Relaxed structures from a DFT study of Ni on B's site in BAs (F-43m)

They can include metastable forms and reference structures, such as a clean host or a free molecule. Learned potentials proposed many of the starting structures, and made any amorphous part.

A periodic cell (As27B26Ni, charge +1, net moment 2 μB), relaxed in DD-RSH-CAM:
54
Lattice="-7.1767 0 7.1767 0 7.1767 7.1767 -7.1767 7.1767 0" pbc="T T T"
Ni -7.176 7.178 0.131
As -3.588 3.589 3.578
As -5.986 5.988 3.582
As -8.366 8.368 3.582
B -2.387 2.391 4.768
B -4.789 4.788 4.768
B -7.176 7.178 4.779
As -5.991 3.599 5.965
As -8.373 5.981 5.973
As -3.598 5.992 5.965
As -10.754 8.364 5.965
As -5.979 8.374 5.973
As -8.361 10.756 5.965
B -4.766 2.412 7.112
B -2.41 4.767 7.112
B -7.177 4.79 7.171
B -9.565 7.177 7.171
B -4.787 7.179 7.171
B -7.175 9.566 7.171
As -8.373 3.593 8.357
As -10.762 5.979 8.358
As -5.984 5.987 8.364
As -8.368 8.369 8.364
As -3.59 8.377 8.358
As -10.764 10.766 8.399
As -5.979 10.763 8.357
As -12.982 8.55 8.544
As -8.546 12.983 8.544
B -7.178 2.43 9.583
B -9.565 4.787 9.56
B -4.794 4.796 9.567
B -11.926 7.171 9.583
B -7.176 7.178 9.565
B -2.426 7.184 9.583
B -9.558 9.559 9.567
B -4.786 9.568 9.56
B -7.174 11.926 9.583
As -8.369 5.983 10.761
As -10.741 8.366 10.79
As -5.983 8.373 10.761
As -8.363 10.745 10.788
As -13.165 10.787 10.788
As -10.787 13.166 10.79
B -7.169 4.784 11.945
B -9.57 7.179 11.945
B -4.782 7.177 11.945
B -7.184 9.572 11.945
B -11.956 9.574 11.955
B -9.572 11.958 11.955
As -8.437 8.442 13.102
As -13.092 13.09 13.102
As -10.764 10.766 13.17
B -9.584 9.586 14.329
B -11.945 11.946 14.329

A periodic cell (As27B26Ni, net moment 3 μB), relaxed in DD-RSH-CAM:
54
Lattice="-7.1767 0 7.1767 0 7.1767 7.1767 -7.1767 7.1767 0" pbc="T T T"
Ni -7.176 7.178 0.135
As -3.588 3.59 3.575
As -5.986 5.988 3.573
As -8.366 8.368 3.573
B -2.386 2.389 4.773
B -4.789 4.79 4.773
B -7.176 7.178 4.781
As -5.986 3.594 5.965
As -8.373 5.981 5.971
As -3.592 5.987 5.965
As -10.76 8.369 5.965
As -5.979 8.375 5.971
As -8.366 10.762 5.965
B -4.753 2.425 7.142
B -2.422 4.754 7.142
B -7.175 4.788 7.174
B -9.567 7.179 7.174
B -4.785 7.177 7.174
B -7.177 9.567 7.174
As -8.372 3.588 8.357
As -10.766 5.981 8.357
As -5.981 5.984 8.366
As -8.371 8.372 8.366
As -3.586 8.375 8.357
As -10.764 10.766 8.369
As -5.98 10.767 8.357
As -12.995 8.536 8.515
As -8.534 12.996 8.515
B -7.172 2.43 9.591
B -9.564 4.788 9.562
B -4.787 4.79 9.571
B -11.924 7.178 9.592
B -7.176 7.178 9.57
B -2.428 7.177 9.592
B -9.565 9.566 9.571
B -4.788 9.567 9.562
B -7.18 11.925 9.591
As -8.37 5.982 10.763
As -10.747 8.362 10.78
As -5.982 8.373 10.763
As -8.36 10.749 10.779
As -13.169 10.783 10.779
As -10.782 13.171 10.78
B -9.573 7.186 11.95
B -11.958 9.573 11.959
B -7.188 9.574 11.951
B -14.341 11.958 11.951
B -9.571 11.959 11.959
B -11.956 14.346 11.95
As -8.437 8.44 13.092
As -13.092 13.092 13.092
As -10.764 10.766 13.164
B -9.583 9.585 14.33
B -11.946 11.947 14.33

A periodic cell (As27B26Ni, charge +1, net moment 2 μB), relaxed in HSE06:
54
Lattice="-7.1767 0 7.1767 0 7.1767 7.1767 -7.1767 7.1767 0" pbc="T T T"
Ni -7.176 7.178 0.043
B -2.413 0.019 2.41
B -4.783 2.395 2.389
B -0.013 2.418 2.411
B -7.163 4.76 2.411
B -4.762 7.16 2.41
As -3.588 3.59 3.583
As -5.981 5.982 3.599
As -8.371 8.373 3.599
B -4.773 0.009 4.762
B -2.394 2.397 4.785
B -9.569 4.784 4.787
B -4.782 4.782 4.785
B -7.176 7.178 4.788
As -5.991 3.595 5.974
As -8.373 5.981 5.978
As -3.593 5.991 5.975
As -10.759 8.364 5.975
As -5.979 8.374 5.978
As -8.361 10.76 5.974
B -4.784 2.394 7.135
B -2.392 4.785 7.135
B -7.178 4.789 7.178
B -9.567 7.175 7.178
B -4.785 7.18 7.178
B -7.174 9.567 7.178
As -8.374 3.593 8.362
As -10.762 5.978 8.362
As -5.983 5.986 8.365
As -8.369 8.37 8.365
As -3.59 8.378 8.362
As -10.764 10.766 8.399
As -5.978 10.763 8.362
As -13.052 8.482 8.513
As -8.477 13.051 8.513
B -9.569 4.784 9.565
B -4.794 4.795 9.566
B -7.176 7.178 9.565
B -9.559 9.56 9.566
As -8.369 5.982 10.755
As -10.753 8.381 10.775
As -5.983 8.374 10.755
As -13.152 10.776 10.774
As -8.377 10.756 10.774
As -10.776 13.151 10.775
B -7.178 4.773 11.939
B -9.579 7.169 11.939
B -7.174 9.582 11.939
B -11.959 9.572 11.964
As -8.447 8.455 13.084
As -13.081 13.077 13.084
As -10.764 10.766 13.161
B -9.584 9.587 14.34
B -11.945 11.945 14.34

A periodic cell (As27B26Ni, charge +1), relaxed in DD-RSH-CAM:
54
Lattice="-7.1767 0 7.1767 0 7.1767 7.1767 -7.1767 7.1767 0" pbc="T T T"
B -2.466 2.469 0.042
B -4.709 4.709 0.042
B -4.799 2.379 2.438
B -2.377 4.8 2.439
As -3.588 3.589 3.603
As -5.983 5.985 3.575
As -8.368 8.371 3.576
B -7.205 2.424 4.796
B -9.564 4.791 4.786
B -4.792 4.795 4.782
B -11.943 7.162 4.801
B -7.176 7.177 4.776
B -2.409 7.194 4.801
B -9.559 9.561 4.782
B -4.788 9.565 4.787
B -7.147 11.932 4.797
As -5.993 3.61 5.975
As -8.368 5.988 5.978
As -3.605 5.995 5.977
As -10.747 8.361 5.977
As -5.984 8.367 5.977
As -8.359 10.745 5.976
B -4.78 2.399 7.122
B -2.395 4.78 7.121
B -7.182 4.796 7.188
B -9.56 7.173 7.189
B -4.793 7.183 7.189
B -7.17 9.559 7.188
As -8.381 3.615 8.385
As -10.74 5.97 8.385
As -5.989 5.99 8.381
As -13.114 8.417 8.394
As -8.364 8.365 8.38
As -3.612 8.385 8.385
As -5.971 10.742 8.385
As -10.764 10.766 8.382
As -8.415 13.115 8.394
B -7.183 2.39 9.546
B -11.964 7.164 9.546
B -2.387 7.191 9.546
B -7.17 11.966 9.546
B -4.786 4.787 9.564
B -7.176 7.178 9.598
B -9.566 9.568 9.564
As -8.35 5.995 10.813
As -10.769 8.381 10.76
As -6.001 8.361 10.814
As -13.152 10.751 10.753
As -8.378 10.781 10.752
As -10.759 13.151 10.759
As -8.542 8.56 13.175
As -10.764 10.766 13.155
As -12.987 12.972 13.175
Ni -7.176 7.178 14.111
